Relaxed structures: Si3N4

One point defect at a time was put into Si3N4: N vacancy (site 1 of 2); N vacancy (site 2 of 2); Si vacancy. The perfect cell has 28 atoms. Its lattice was held, and the atoms relaxed.

A neutral N vacancy (site 1 of 2) in Si3N4 (P63/m), 28-atom cell, spin-polarized, relaxed in PBE (VASP):
27
Lattice="0 0 -5.8518 -3.8301 -6.6339 0 -7.6602 0 0" pbc="T T T"
Si -6.097 -5.369 -4.899
Si -9.222 -5.093 -4.899
N -7.589 -4.404 -4.899
Si -7.451 -2.674 -4.899
N -1.397 -2.007 -4.899
N -5.241 -0.2 -4.899
N -6.188 -6.421 -3.458
N -10.129 -4.66 -3.458
Si -4.114 -3.975 -3.444
N -6.643 -2.176 -3.434
N -3.851 -2.229 -3.447
Si -2.238 -1.539 -3.442
Si -5.224 -1.156 -3.439
Si -6.274 -5.48 -1.973
Si -9.294 -5.1 -1.973
N -7.681 -4.433 -1.973
N -4.887 -4.446 -1.973
Si -7.459 -2.702 -1.973
N -1.404 -2.006 -1.973
N -5.237 -0.203 -1.973
N -6.188 -6.421 -0.489
N -10.129 -4.66 -0.488
Si -4.114 -3.975 -0.502
N -6.643 -2.176 -0.512
N -3.851 -2.229 -0.499
Si -2.238 -1.539 -0.504
Si -5.224 -1.156 -0.508
